Relaxed structures: BSeS

In BSeS, a fraction x of the Se atoms was replaced by Te. Every composition used one cell of 12 atoms with 4 of these sites, and the atoms and the lattice relaxed.

BSeS (P-1), relaxed in HSE06+D3 (VASP):
{"group": "P-1", "cell": {"a": 4.295, "b": 5.931, "c": 6.427, "alpha": 86.9, "beta": 75.76, "gamma": 69.72}, "sites": [["B", "2i", 0.1317, 0.0605, 0.3501], ["S", "2i", 0.1453, 0.7557, 0.4118], ["Se", "2i", 0.3528, 0.1839, 0.098]]}

BSeS (P-1), relaxed in rVV10 (our DFT code):
{"group": "P-1", "cell": {"a": 4.121, "b": 5.629, "c": 6.317, "alpha": 87.68, "beta": 79.03, "gamma": 70.63}, "sites": [["B", "2i", 0.1299, 0.069, 0.3493], ["S", "2i", 0.1395, 0.745, 0.4073], ["Se", "2i", 0.3534, 0.2008, 0.0966]]}

BSeS (P-1), relaxed in LDA (CP2K):
{"group": "P-1", "cell": {"a": 3.968, "b": 5.449, "c": 6.133, "alpha": 88.68, "beta": 80.36, "gamma": 71.09}, "sites": [["B", "2i", 0.1286, 0.0705, 0.3487], ["S", "2i", 0.1425, 0.7391, 0.4046], ["Se", "2i", 0.3564, 0.2035, 0.0962]]}

B4TeSe3S4 (P1), relaxed in rVV10 (our DFT code):
12
Lattice="-2.2729 5.3969 0.2727 -2.5781 -0.1119 6.4823 6.0858 5.2684 -0.356" pbc="T T T"
Se 3.929 6.336 0.447
Te -0.308 6.581 0.644
B 3.121 5.608 2.052
S 2.619 3.897 2.49
B -1.027 5.695 2.455
S -1.468 3.948 2.794
S 2.748 6.594 3.571
B 2.259 4.886 4.014
S -1.371 6.602 4.014
B -1.879 4.866 4.341
Se 1.53 4.153 5.658
Se -2.745 4.155 5.917

B4TeSe3S4 (P1), relaxed in r2SCAN+D3(BJ) (our DFT code):
12
Lattice="-2.2848 5.4699 0.2493 -2.5538 -0.1222 6.415 6.0918 5.3292 -0.3344" pbc="T T T"
Se 3.951 6.363 0.459
Te -0.29 6.621 0.632
B 3.136 5.651 2.045
B -1.011 5.746 2.422
S 2.602 3.961 2.47
S -1.477 4.018 2.751
S 2.783 6.646 3.547
B 2.265 4.956 3.979
S -1.338 6.663 3.965
B -1.876 4.947 4.277
Se 1.53 4.237 5.603
Se -2.756 4.253 5.828

B4TeSe3S4 (P1), relaxed in LDA (CP2K):
12
Lattice="-2.1963 5.2419 0.2645 -2.5392 -0.1307 6.3558 5.8629 5.1125 -0.421" pbc="T T T"
Se 3.793 6.162 0.378
Te -0.316 6.406 0.598
B 2.972 5.446 1.949
S 2.482 3.749 2.376
B -0.999 5.524 2.389
S -1.424 3.79 2.714
S 2.607 6.421 3.451
B 2.131 4.726 3.884
S -1.326 6.418 3.935
B -1.834 4.698 4.243
Se 1.412 4.002 5.504
Se -2.733 4 5.775

B2TeSeS2 (P-1), relaxed in rVV10 (our DFT code):
{"group": "P-1", "cell": {"a": 5.922, "b": 7.099, "c": 8.167, "alpha": 109.3, "beta": 107.51, "gamma": 101.13}, "sites": [["B", "2i", 0.1924, 0.3439, 0.2695], ["B", "2i", 0.2864, 0.638, 0.2222], ["S", "2i", 0.0853, 0.5744, 0.3415], ["S", "2i", 0.384, 0.4042, 0.1414], ["Se", "2i", 0.1281, 0.1058, 0.3345], ["Te", "2i", 0.4063, 0.9223, 0.1866]]}

B2TeSeS2 (P-1), relaxed in r2SCAN+D3(BJ) (our DFT code):
{"group": "P-1", "cell": {"a": 5.991, "b": 7.03, "c": 8.209, "alpha": 109.19, "beta": 108.09, "gamma": 100.4}, "sites": [["B", "2i", 0.1977, 0.3466, 0.2703], ["B", "2i", 0.2827, 0.6379, 0.2217], ["S", "2i", 0.0917, 0.5774, 0.3435], ["S", "2i", 0.3788, 0.4036, 0.1395], ["Se", "2i", 0.1385, 0.1096, 0.3353], ["Te", "2i", 0.3952, 0.9193, 0.1832]]}

B2TeSeS2 (P-1), relaxed in LDA (CP2K):
{"group": "P-1", "cell": {"a": 5.744, "b": 6.958, "c": 7.923, "alpha": 109.81, "beta": 107.72, "gamma": 101.25}, "sites": [["B", "2i", 0.1855, 0.3416, 0.2657], ["B", "2i", 0.2827, 0.6372, 0.219], ["S", "2i", 0.0767, 0.5747, 0.3401], ["S", "2i", 0.3786, 0.3995, 0.1331], ["Se", "2i", 0.1293, 0.1076, 0.3394], ["Te", "2i", 0.4109, 0.9259, 0.1887]]}

B4Te3SeS4 (P1), relaxed in rVV10 (our DFT code):
12
Lattice="-2.0857 5.5424 1.2328 -2.8225 0.8341 6.5778 6.6816 5.7379 0.4241" pbc="T T T"
Se 4.36 6.886 1.189
Te -0.053 6.948 1.468
B 3.554 6.364 2.886
B -0.859 6.315 3.372
S 3.012 4.714 3.488
S -1.313 4.614 3.882
S 3.176 7.532 4.265
S -1.263 7.397 4.797
B 2.643 5.884 4.862
B -1.743 5.697 5.299
Te 1.778 5.286 6.751
Te -2.651 5.05 7.151

B4Te3SeS4 (P1), relaxed in r2SCAN+D3(BJ) (our DFT code):
12
Lattice="-2.0907 5.6061 1.2081 -2.8015 0.8401 6.5091 6.7102 5.801 0.4505" pbc="T T T"
Se 4.398 6.911 1.208
Te -0.038 6.967 1.443
B 3.58 6.413 2.883
B -0.842 6.36 3.328
S 3.031 4.784 3.491
S -1.292 4.676 3.852
S 3.203 7.6 4.229
S -1.246 7.462 4.723
B 2.666 5.972 4.836
B -1.723 5.78 5.238
Te 1.804 5.392 6.705
Te -2.634 5.166 7.07

B4Te3SeS4 (P1), relaxed in LDA (CP2K):
12
Lattice="-1.9409 5.3646 1.2449 -2.7177 0.8129 6.4737 6.4746 5.6527 0.4294" pbc="T T T"
Se 4.247 6.765 1.161
Te 0.016 6.795 1.477
B 3.484 6.237 2.85
S 2.94 4.602 3.431
B -0.775 6.156 3.353
S -1.236 4.47 3.837
S 3.161 7.388 4.227
B 2.613 5.757 4.8
S -1.147 7.224 4.771
B -1.626 5.538 5.251
Te 1.733 5.168 6.653
Te -2.514 4.881 7.077

BTeS (P-1), relaxed in HSE06+D3 (VASP):
{"group": "P-1", "cell": {"a": 4.659, "b": 6.243, "c": 6.593, "alpha": 103.22, "beta": 101.67, "gamma": 110.05}, "sites": [["B", "2i", 0.1902, 0.0683, 0.6569], ["S", "2i", 0.113, 0.2373, 0.4765], ["Te", "2i", 0.4344, 0.7836, 0.0391]]}

BTeS (P-1), relaxed in rVV10 (our DFT code):
{"group": "P-1", "cell": {"a": 4.458, "b": 6.097, "c": 6.507, "alpha": 105.2, "beta": 98.63, "gamma": 109.44}, "sites": [["B", "2i", 0.1913, 0.0756, 0.6587], ["S", "2i", 0.1128, 0.243, 0.4731], ["Te", "2i", 0.4294, 0.7655, 0.0331]]}

BTeS (P-1), relaxed in r2SCAN+D3(BJ) (our DFT code):
{"group": "P-1", "cell": {"a": 4.475, "b": 6.13, "c": 6.476, "alpha": 104.78, "beta": 99.42, "gamma": 109.28}, "sites": [["B", "2i", 0.1902, 0.0718, 0.6579], ["S", "2i", 0.1134, 0.2413, 0.4746], ["Te", "2i", 0.4326, 0.7755, 0.0351]]}

BTeS (P-1), relaxed in LDA (CP2K):
{"group": "P-1", "cell": {"a": 4.285, "b": 5.889, "c": 6.394, "alpha": 106.46, "beta": 98.2, "gamma": 107.98}, "sites": [["B", "2i", 0.1912, 0.0775, 0.6594], ["S", "2i", 0.1158, 0.2465, 0.4718], ["Te", "2i", 0.4247, 0.759, 0.0306]]}
